Relaxed structures: CaFe2BiO6

In CaFe2BiO6, the spins of the Fe atoms were started parallel, alternating in sign from one plane of Fe to the next, or absent. The atoms, the lattice and the sizes of the moments relaxed in each state.

CaFe2BiO6 (R3), spins ferromagnetic, relaxed in r2SCAN (VASP):
{"group": "R3", "cell": {"a": 5.466, "c": 13.346}, "sites": [["Bi", "3a", 0, 0, 0.4993], ["Ca", "3a", 0, 0, 0.9876], ["Fe", "3a", 0, 0, 0.2258], ["Fe", "3a", 0, 0, 0.7288], ["O", "9b", 0.1026, 0.3361, 0.8037], ["O", "9b", 0.1049, 0.7575, 0.2984]]}

CaFe2BiO6 (R3), spins ferromagnetic, relaxed in PBEsol (VASP) (doubtful):
{"group": "R3", "cell": {"a": 5.372, "c": 12.952}, "sites": [["Bi", "3a", 0, 0, 0.4912], ["Ca", "3a", 0, 0, 0.9812], ["Fe", "3a", 0, 0, 0.2246], ["Fe", "3a", 0, 0, 0.7257], ["O", "9b", 0.1074, 0.334, 0.806], ["O", "9b", 0.111, 0.7673, 0.3024]]}

CaFe2BiO6 (R3), spins alternating (0001) planes, relaxed in r2SCAN (VASP):
{"group": "R3", "cell": {"a": 5.471, "c": 13.28}, "sites": [["Bi", "3a", 0, 0, 0.5], ["Ca", "3a", 0, 0, 0.0112], ["Fe", "3a", 0, 0, 0.2708], ["Fe", "3a", 0, 0, 0.7721], ["O", "9b", 0.0219, 0.5837, 0.0343], ["O", "9b", 0.0991, 0.3351, 0.865]]}

CaFe2BiO6 (R3), spins alternating (0001) planes, relaxed in PBEsol (VASP):
{"group": "R3", "cell": {"a": 5.42, "c": 13.107}, "sites": [["Bi", "3a", 0, 0, 0.5024], ["Ca", "3a", 0, 0, 0.0104], ["Fe", "3a", 0, 0, 0.2696], ["Fe", "3a", 0, 0, 0.7704], ["O", "9b", 0.0019, 0.4318, 0.5325], ["O", "9b", 0.0203, 0.5838, 0.0339]]}

CaFe2BiO6 (R3), no spin, relaxed in r2SCAN (VASP):
{"group": "R3", "cell": {"a": 5.34, "c": 12.786}, "sites": [["Bi", "3a", 0, 0, 0.4941], ["Ca", "3a", 0, 0, 0.9824], ["Fe", "3a", 0, 0, 0.2255], ["Fe", "3a", 0, 0, 0.7262], ["O", "9b", 0.0964, 0.3357, 0.8053], ["O", "9b", 0.1007, 0.7552, 0.3012]]}

CaFe2BiO6 (R3), no spin, relaxed in PBEsol (VASP):
{"group": "R3", "cell": {"a": 5.329, "c": 12.616}, "sites": [["Bi", "3a", 0, 0, 0.489], ["Ca", "3a", 0, 0, 0.981], ["Fe", "3a", 0, 0, 0.2263], ["Fe", "3a", 0, 0, 0.726], ["O", "9b", 0.0971, 0.3361, 0.806], ["O", "9b", 0.0978, 0.7536, 0.3025]]}
